Relaxed structures: Zr2Zn3

Films of Zr2Zn3 with (001) faces were cut to different thicknesses. Each has the bulk's composition, and bare surfaces. The in-plane lattice was held at the bulk's, and all atoms relaxed.

Zr2Zn3 (Cmcm), relaxed in PBEsol:
{"group": "Cmcm", "cell": {"a": 3.201, "b": 25.642, "c": 4.205}, "sites": [["Zn", "4c", 0, 0.3283, 0.25], ["Zn", "4c", 0, 0.3808, 0.75], ["Zn", "4c", 0, 0.4764, 0.75], ["Zr", "4c", 0, 0.0732, 0.75], ["Zr", "4c", 0, 0.2148, 0.25]]}

The (001) surface of Zr2Zn3 (Cmcm), 4.2 Å film, relaxed in r2SCAN:
10
Lattice="12.955 -0.0468 0 -0.4049 3.2608 0 0 0 15.106" pbc="T T F"
Zn 9.66 1.2 6.029
Zn 12.357 1.535 6.002
Zn 3.911 2.141 6.577
Zr 7.09 2.536 6.739
Zr 1.667 0.207 7.271
Zr 10.883 3.007 7.835
Zr 5.46 0.678 8.367
Zn 8.639 1.073 8.529
Zn 0.193 1.679 9.104
Zn 2.89 2.014 9.077

The (001) surface of Zr2Zn3 (Cmcm), 4.2 Å film, relaxed in PBEsol:
10
Lattice="12.9208 -0.0084 0 -0.3945 3.1768 0 0 0 15.106" pbc="T T F"
Zn 9.621 1.195 6.035
Zn 12.321 1.53 6.014
Zn 3.908 2.098 6.557
Zr 7.065 2.49 6.741
Zr 1.681 0.209 7.253
Zr 10.846 2.96 7.853
Zr 5.461 0.678 8.365
Zn 8.618 1.07 8.549
Zn 0.205 1.638 9.092
Zn 2.905 1.974 9.071

The (001) surface of Zr2Zn3 (Cmcm), 6.3 Å film, relaxed in r2SCAN:
15
Lattice="12.955 -0.0468 0 -0.4049 3.2608 0 0 0 17.2119" pbc="T T F"
Zn 9.677 1.202 6.422
Zn 12.189 1.514 6.399
Zn 4.147 2.17 6.453
Zr 1.843 0.229 6.623
Zr 7.076 2.534 6.651
Zr 5.508 0.684 8.606
Zn 8.429 1.047 8.606
Zn 0.37 1.702 8.606
Zn 2.837 2.008 8.606
Zr 10.702 2.985 8.606
Zr 1.843 0.229 10.589
Zr 7.076 2.534 10.561
Zn 9.677 1.202 10.79
Zn 12.189 1.514 10.813
Zn 4.147 2.17 10.759

The (001) surface of Zr2Zn3 (Cmcm), 6.3 Å film, relaxed in PBEsol:
15
Lattice="12.9208 -0.0084 0 -0.3945 3.1768 0 0 0 17.2119" pbc="T T F"
Zn 9.652 1.199 6.416
Zn 12.158 1.51 6.385
Zn 4.156 2.129 6.448
Zr 1.829 0.227 6.628
Zr 7.057 2.489 6.664
Zr 5.504 0.683 8.606
Zn 8.426 1.046 8.606
Zn 0.364 1.658 8.606
Zn 2.843 1.966 8.606
Zr 10.68 2.939 8.606
Zr 7.057 2.489 10.548
Zr 1.829 0.227 10.584
Zn 9.652 1.199 10.796
Zn 12.158 1.51 10.827
Zn 4.156 2.129 10.764

The (001) surface of Zr2Zn3 (Cmcm), 8.4 Å film, relaxed in r2SCAN:
20
Lattice="12.955 -0.0468 0 -0.4049 3.2608 0 0 0 19.3179" pbc="T T F"
Zn 9.643 1.197 6.434
Zn 12.192 1.514 6.377
Zn 4.111 2.166 6.455
Zr 1.85 0.23 6.607
Zr 7.042 2.53 6.655
Zr 10.7 2.984 8.544
Zr 5.462 0.678 8.56
Zn 8.368 1.039 8.646
Zn 0.385 1.703 8.613
Zn 2.812 2.005 8.645
Zn 9.739 1.209 10.673
Zn 12.165 1.511 10.705
Zn 4.182 2.175 10.672
Zr 1.85 0.23 10.774
Zr 7.088 2.536 10.758
Zr 5.508 0.684 12.663
Zr 10.7 2.984 12.711
Zn 8.439 1.048 12.863
Zn 0.358 1.7 12.941
Zn 2.907 2.017 12.884

The (001) surface of Zr2Zn3 (Cmcm), 8.4 Å film, relaxed in PBEsol:
20
Lattice="12.9208 -0.0084 0 -0.3945 3.1768 0 0 0 19.3179" pbc="T T F"
Zn 9.612 1.194 6.408
Zn 12.164 1.511 6.357
Zn 4.104 2.123 6.449
Zr 1.843 0.229 6.606
Zr 7.015 2.484 6.674
Zr 10.677 2.939 8.515
Zr 5.464 0.679 8.566
Zn 0.386 1.661 8.615
Zn 2.808 1.962 8.648
Zn 8.363 1.039 8.65
Zn 9.718 1.207 10.67
Zn 12.14 1.508 10.702
Zn 4.163 2.13 10.668
Zr 1.85 0.23 10.803
Zr 7.062 2.49 10.752
Zr 5.511 0.684 12.644
Zr 10.684 2.94 12.712
Zn 8.422 1.046 12.869
Zn 2.915 1.975 12.91
Zn 0.362 1.658 12.961
